Computed properties of Ba2Cu2Cr2TeS5 (Pm)

Ba2Cu2Cr2TeS5 was derived from BaCuCrTe3 (P21/m) by replacing 83.3% of the Te by S in an ordered pattern.

How was it computed?
Structure relaxed by r2SCAN in a DFT program. Also run on that structure: the hybrid HSE06.

Computing times, on virtual CPUs of a shared AMD EPYC server
Method | k-points | One run
r2SCAN | 4×8×4 | 3.7 min on 2 CPUs
HSE06 | 4×8×4 | 3.1 min on 12 CPUs
PBEsol+DMFT (w2dynamics) | 10×4×4 | not given
One run is the wall time to compute the 12-atom cell from scratch, at fixed geometry with those k-points, plus any analysis of its bands, orbitals and charges, which differs between methods. DMFT's k-points and times are for primitive cells, which can have fewer atoms, and one run covers its bands and all the iterations of its loop.

Spin-orbit coupling is left out of the properties listed below, though the crystal holds Te. The formation energy's elemental references include the S8 molecule. Bulk Ba2Cu2Cr2TeS5 was computed with parallel spins. At its relaxed geometry under PBEsol, the lower of two antiparallel starts ends within 15 meV per magnetic atom, so the true order is left open.

Where are the atoms?
The crystal is monoclinic (Pm). Its primitive cell in POSCAR format:
Ba2Cu2Cr2TeS5
1.0
8.326 0 -0.0818
0 3.8817 0
-2.6416 0 8.2568
Cr Cu S Te Ba
2 2 5 1 2
Direct
0.6842 0.75 0.1482
0.326 0.25 0.8419
0.0838 0.75 0.5944
0.9265 0.25 0.4109
0.1352 0.75 0.8656
0.8668 0.25 0.1269
0.5293 0.75 0.8545
0.7897 0.75 0.4512
0.2265 0.25 0.5449
0.47 0.25 0.1683
0.1728 0.75 0.2502
0.7892 0.25 0.743

What does the calculation predict?
Property | Method and value
Band gap (eV) | r2SCAN gives 0.48, HSE06 gives 1.24
Formation energy (eV/atom) | r2SCAN gives −1.222
Spin moment per atom (μB) | r2SCAN gives 0.50, HSE06 gives 0.50
Volume per atom (Å³) | r2SCAN gives 22.17

In r2SCAN the valence edge is mainly S p and Cu d; the conduction edge is mainly Cr d and S p. PBEsol in a DFT program disagrees on the band gap, giving 0.08 eV. Dynamical mean-field theory (PBEsol+DMFT in w2dynamics; U = 4.5 eV and J = 0.7 eV on Cr d; a static U of 3 eV on S p and 2 eV on Te p) describes the paramagnet at 600 K. Such results depend on U and J, and a gap is typically 0.6 eV off. The paramagnet is an insulator, whose states are 14% Cr d just below the gap and 51% just above. It has a gap of about 0.8 eV and unscreened d moments of up to 3.2 μB.

What is known of its stability?
At 0 K, the machine-learned potential SevenNet-0 finds no imaginary vibration in a supercell of 24 atoms. Its r2SCAN energy of mixing from BaCuCrTe3 and BaCuCrS3 in the P21/m structure is +46 meV/atom.